Relaxed structures: MoSeTe

In MoSeTe, every Mo atom was replaced by Ti, W or Re. Each began in the structure of MoSeTe, and the atoms and the lattice relaxed within its symmetry.

MoSeTe (Pm), relaxed in PBE+D3(BJ) (VASP):
{"group": "Pm", "cell": {"a": 6.143, "b": 3.36, "c": 13.067, "beta": 95.62}, "sites": [["Mo", "1a", 0.2065, 0, 0.0059], ["Mo", "1a", 0.6667, 0, 0.5019], ["Mo", "1b", 0.3023, 0.5, 0.5146], ["Mo", "1b", 0.8279, 0.5, 0.9925], ["Se", "1a", 0.43, 0, 0.6501], ["Se", "1a", 0.6128, 0, 0.0976], ["Se", "1b", 0.5366, 0.5, 0.3662], ["Se", "1b", 0.9312, 0.5, 0.6042], ["Te", "1a", 0.0271, 0, 0.3879], ["Te", "1a", 0.9092, 0, 0.8392], ["Te", "1b", 0.1293, 0.5, 0.1588], ["Te", "1b", 0.4203, 0.5, 0.881]]}

TiSeTe (Pm), relaxed in PBE+D3(BJ) (VASP):
{"group": "Pm", "cell": {"a": 6.2, "b": 3.555, "c": 13.025, "beta": 100.5}, "sites": [["Se", "1a", 0.452, 0, 0.6243], ["Se", "1a", 0.6398, 0, 0.1221], ["Se", "1b", 0.5292, 0.5, 0.3837], ["Se", "1b", 0.9549, 0.5, 0.6201], ["Te", "1a", 0.0175, 0, 0.3636], ["Te", "1a", 0.8768, 0, 0.8632], ["Te", "1b", 0.1478, 0.5, 0.1417], ["Te", "1b", 0.3736, 0.5, 0.8595], ["Ti", "1a", 0.269, 0, 0.0036], ["Ti", "1a", 0.7334, 0, 0.5056], ["Ti", "1b", 0.25, 0.5, 0.5064], ["Ti", "1b", 0.756, 0.5, 0.0062]]}

WSeTe (Pm), relaxed in PBE+D3(BJ) (VASP):
{"group": "Pm", "cell": {"a": 6.095, "b": 3.369, "c": 13.456, "beta": 95.24}, "sites": [["Se", "1a", 0.4268, 0, 0.6481], ["Se", "1a", 0.6131, 0, 0.0961], ["Se", "1b", 0.5381, 0.5, 0.3682], ["Se", "1b", 0.9274, 0.5, 0.604], ["Te", "1a", 0.0298, 0, 0.3897], ["Te", "1a", 0.9088, 0, 0.8413], ["Te", "1b", 0.1312, 0.5, 0.1562], ["Te", "1b", 0.4217, 0.5, 0.8825], ["W", "1a", 0.2041, 0, 0.0057], ["W", "1a", 0.6655, 0, 0.5011], ["W", "1b", 0.303, 0.5, 0.5152], ["W", "1b", 0.8306, 0.5, 0.9921]]}

TiSeTe (Pm), held on the lattice of MoSeTe, relaxed in PBE+D3(BJ) (VASP):
{"group": "Pm", "cell": {"a": 6.143, "b": 3.36, "c": 13.063, "beta": 95.58}, "sites": [["Se", "1a", 0.3636, 0, 0.6265], ["Se", "1a", 0.6822, 0, 0.1228], ["Se", "1b", 0.4787, 0.5, 0.3831], ["Se", "1b", 0.8683, 0.5, 0.6223], ["Te", "1a", 0.9701, 0, 0.3617], ["Te", "1a", 0.9732, 0, 0.8593], ["Te", "1b", 0.1874, 0.5, 0.1439], ["Te", "1b", 0.4722, 0.5, 0.8582], ["Ti", "1a", 0.336, 0, 0.0027], ["Ti", "1a", 0.6639, 0, 0.507], ["Ti", "1b", 0.1802, 0.5, 0.5066], ["Ti", "1b", 0.8241, 0.5, 0.0059]]}
